Computed properties of SrSn2Bi (P4/mmm)

The starting structure is a calculated one from the Alexandria database (agm001227021).

Method
The geometry is from r2SCAN (our DFT code, 500 eV cutoff) under symmetry constraints. Values from the hybrid HSE06 (our DFT code), PBEsol (our DFT code) and the machine-learned potential PET-MAD-S 1.6 follow a separate relaxation.

Computing times, on virtual CPUs of a shared AMD EPYC server
Method | k-points | One run
r2SCAN (our DFT code) | 8×8×7 | 37 s on 1 CPU
r2SCAN (VASP) | 8×8×7 | not given
PBEsol (our DFT code) | 8×8×7 | 23 s on 1 CPU
LAK (VASP) | 8×8×7 | not given
HSE06 (our DFT code) | 7×7×6 | 43 s on 4 CPUs
PET-MAD-S 1.6 | n/a | under 1 s on 1 CPU
One run is the wall time to compute the 4-atom cell from scratch, at fixed geometry with those k-points, plus any analysis of its bands, orbitals and charges, which differs between methods.

The Fermi velocity is from interpolated bands, which at times puts it 10 to 20% too low. HSE06 tends to make a metal's bands too wide and its moments too large, so a GGA is often nearer to measurement. The density of states is a broadened average over interpolated bands, and can be 20% or more from the value at the Fermi level itself.

Properties
Formation energy (eV/atom): r2SCAN gives −0.398, HSE06 gives −0.376, PBEsol gives −0.474, PET-MAD-S 1.6 gives −0.406
Volume per atom (Å³): r2SCAN gives 29.91, HSE06 gives 29.77, PBEsol gives 28.72, PET-MAD-S 1.6 gives 29.76
Bulk modulus (GPa): HSE06 gives 43, PBEsol gives 46, PET-MAD-S 1.6 gives 42
Density of states at E_F (states/eV per atom): r2SCAN gives 0.56, HSE06 gives 0.52, PBEsol gives 0.57
Shear modulus (GPa): HSE06 gives 18, PET-MAD-S 1.6 gives 16
Debye temperature from elasticity (K): HSE06 gives 165, PET-MAD-S 1.6 gives 157
Highest phonon at Γ (cm⁻¹): r2SCAN gives 137, PBEsol gives 141, PET-MAD-S 1.6 gives 137
Mean Fermi velocity (10⁵ m/s): r2SCAN gives 6.7, HSE06 gives 6.5, PBEsol gives 6.3

It has no band gap in r2SCAN. It has none in HSE06 either. With 10×10×10 k-points in place of 8×8×7, r2SCAN gives a mean Fermi velocity of 7.5 × 10⁵ m/s.

Stability
At 0 K, r2SCAN finds it unstable, with imaginary vibration at the zone centre (down to 43i cm⁻¹), though PBEsol finds no imaginary vibration at the zone centre.

Structure
Tetragonal, P4/mmm (No. 123), with a = 4.839 Å, c = 5.110 Å
Sr 1a (0, 0, 0)
Sn 2e (0, 1/2, 1/2)
Bi 1c (1/2, 1/2, 0)